Relaxed structures: MgTiRh4Zn2

One point defect at a time was put into MgTiRh4Zn2: Rh-on-Mg antisite; Zn vacancy (site 2 of 2). The perfect cell has 32 atoms. Its lattice was held, and the atoms relaxed.

A neutral Rh-on-Mg antisite in MgTiRh4Zn2 (P4/mmm), 32-atom cell, relaxed in r2SCAN:
{"group": "I4/mmm", "cell": {"a": 8.542, "c": 12.153}, "sites": [["Mg", "2b", 0, 0, 0.5], ["Mg", "4c", 0, 0.5, 0], ["Rh", "2a", 0, 0, 0], ["Rh", "16n", 0, 0.2487, 0.1262], ["Rh", "16n", 0, 0.2511, 0.3721], ["Ti", "8f", 0.25, 0.25, 0.25], ["Zn", "4d", 0, 0.5, 0.25], ["Zn", "4e", 0, 0, 0.2499], ["Zn", "8h", 0.2499, 0.2499, 0]]}

A neutral Rh-on-Mg antisite in MgTiRh4Zn2 (P4/mmm), 32-atom cell, relaxed in PBEsol:
{"group": "I4/mmm", "cell": {"a": 8.502, "c": 12.115}, "sites": [["Mg", "2b", 0, 0, 0.5], ["Mg", "4c", 0, 0.5, 0], ["Rh", "2a", 0, 0, 0], ["Rh", "16n", 0, 0.2484, 0.1262], ["Rh", "16n", 0, 0.2511, 0.3719], ["Ti", "8f", 0.25, 0.25, 0.25], ["Zn", "4d", 0, 0.5, 0.25], ["Zn", "4e", 0, 0, 0.2499], ["Zn", "8h", 0.25, 0.25, 0.5]]}

A neutral Zn vacancy (site 2 of 2) in MgTiRh4Zn2 (P4/mmm), 32-atom cell, relaxed in r2SCAN:
{"group": "I4/mmm", "cell": {"a": 8.542, "c": 12.153}, "sites": [["Mg", "8h", 0.2481, 0.2481, 0.5], ["Rh", "16n", 0, 0.2491, 0.372], ["Rh", "16n", 0, 0.2492, 0.1268], ["Ti", "4d", 0, 0.5, 0.25], ["Ti", "4e", 0, 0, 0.2515], ["Zn", "2a", 0, 0, 0], ["Zn", "4c", 0, 0.5, 0], ["Zn", "8f", 0.25, 0.25, 0.25]]}

A neutral Zn vacancy (site 2 of 2) in MgTiRh4Zn2 (P4/mmm), 32-atom cell, relaxed in PBEsol:
{"group": "I4/mmm", "cell": {"a": 8.502, "c": 12.115}, "sites": [["Mg", "8h", 0.2479, 0.2479, 0], ["Rh", "16n", 0, 0.2486, 0.1281], ["Rh", "16n", 0, 0.2494, 0.3731], ["Ti", "4d", 0, 0.5, 0.25], ["Ti", "4e", 0, 0, 0.2486], ["Zn", "2b", 0, 0, 0.5], ["Zn", "4c", 0, 0.5, 0], ["Zn", "8f", 0.25, 0.25, 0.25]]}
